Crystal record: AgNiAl3 (R3m)

AgNiAl3 was derived from AgCuAl3 (R3m; itself made from Al by substitution) by replacing Cu by Ni.

PBE: plane-wave DFT (VASP), gave the structure
MACE-MPA-0: machine-learned potential, relaxed for itself

Computing times, on virtual CPUs of a shared server
Method | k-points | One run
PBE (VASP) | 14×14×14 | 2.9 min on 1 CPU
r2SCAN (VASP) | 14×14×14 | 4.5 min on 4 CPUs
MACE-MPA-0 | n/a | under 1 s on 1 CPU
One run is the wall time to compute the 5-atom cell from scratch, at fixed geometry with those k-points, plus any analysis of its bands, orbitals and charges, which differs between methods.

The properties listed below are for a state with no moment on Ni. The plasma energy is the unscreened one, from the bands' slopes on the Fermi surface, which was sampled on a fine grid of its own, and not on the k-mesh. It is not the plasmon's energy, which is shifted by transitions between bands. Among metals that have been measured, Drude fits to optical data mostly come within 10% of such values for simple and noble metals. They are up to about 40% lower for transition metals and their compounds, and lower still for strongly correlated ones. The mean over directions is a root mean square. The product ρλ of resistivity and mean free path follows from the Fermi surface alone, which was sampled on a fine grid of its own, and not on the k-mesh. It assumes one mean free path λ for all electrons, and gives neither ρ nor λ by itself. The smaller it is, the less resistivity a thin film's or wire's surfaces add. As a guide to real films it is rough: among metals that have been measured, fits to resistivity against thickness match it for some, and are larger for most, at times tenfold. The mean over directions is a harmonic one.

Property | PBE | MACE-MPA-0
Formation energy (eV/atom) | −0.061 | −0.066
Volume per atom (Å³) | 15.38 | 15.35
Drude plasma energy (mean over directions), in eV | 6.80 | n/a
Resistivity times mean free path, ρλ (mean over directions), in 10⁻¹⁶ Ω m² | 8.98 | n/a

It has no band gap in PBE.

At 0 K, MACE-MPA-0 finds no imaginary vibration in a supercell of 80 atoms.

The crystal is trigonal (R3m). Its primitive cell in extended XYZ format, in Å:
5
Lattice="-2.8508 0 0 1.4254 -2.4689 0 1.4254 0.823 10.9284" pbc="T T T"
Al 0 0 0.091
Al -1.425 -0.823 2.439
Al 1.425 -0.823 8.696
Ni 0 -1.646 4.212
Ag 0 0 6.419